Relaxed structures: Al2Cu

One point defect at a time was put into Al2Cu: Al vacancy; Cu vacancy; Al-on-Cu antisite. The perfect cell has 24 atoms. Its lattice was held, and the atoms relaxed.

A neutral Al vacancy in Al2Cu (I4/mcm), 24-atom cell, relaxed in PBE (VASP):
{"group": "Imm2", "cell": {"a": 8.563, "b": 9.77, "c": 8.563}, "sites": [["Al", "2a", 0, 0, 0.6582], ["Al", "2b", 0, 0.5, 0.3317], ["Al", "2b", 0, 0.5, 0.6489], ["Al", "4c", 0.1584, 0.5, 0.9989], ["Al", "4c", 0.1599, 0, 0.0038], ["Al", "4d", 0, 0.2418, 0.1679], ["Al", "4d", 0, 0.2507, 0.8463], ["Al", "8e", 0.157, 0.2466, 0.4975], ["Cu", "8e", 0.2445, 0.3753, 0.7488], ["Cu", "8e", 0.2484, 0.1254, 0.7501]]}

A neutral Cu vacancy in Al2Cu (I4/mcm), 24-atom cell, relaxed in PBE (VASP):
{"group": "I422", "cell": {"a": 8.563, "c": 9.77}, "sites": [["Al", "16k", 0.0884, 0.2485, 0.8724], ["Al", "16k", 0.0912, 0.2449, 0.3779], ["Cu", "2a", 0, 0, 0], ["Cu", "4c", 0, 0.5, 0], ["Cu", "4d", 0, 0.5, 0.25], ["Cu", "4e", 0, 0, 0.2584]]}

A neutral Al-on-Cu antisite in Al2Cu (I4/mcm), 24-atom cell, relaxed in PBE (VASP):
{"group": "I422", "cell": {"a": 8.563, "c": 9.77}, "sites": [["Al", "2b", 0, 0, 0.5], ["Al", "16k", 0.0896, 0.2494, 0.8747], ["Al", "16k", 0.0967, 0.2583, 0.3717], ["Cu", "2a", 0, 0, 0], ["Cu", "4c", 0, 0.5, 0], ["Cu", "4d", 0, 0.5, 0.25], ["Cu", "4e", 0, 0, 0.253]]}
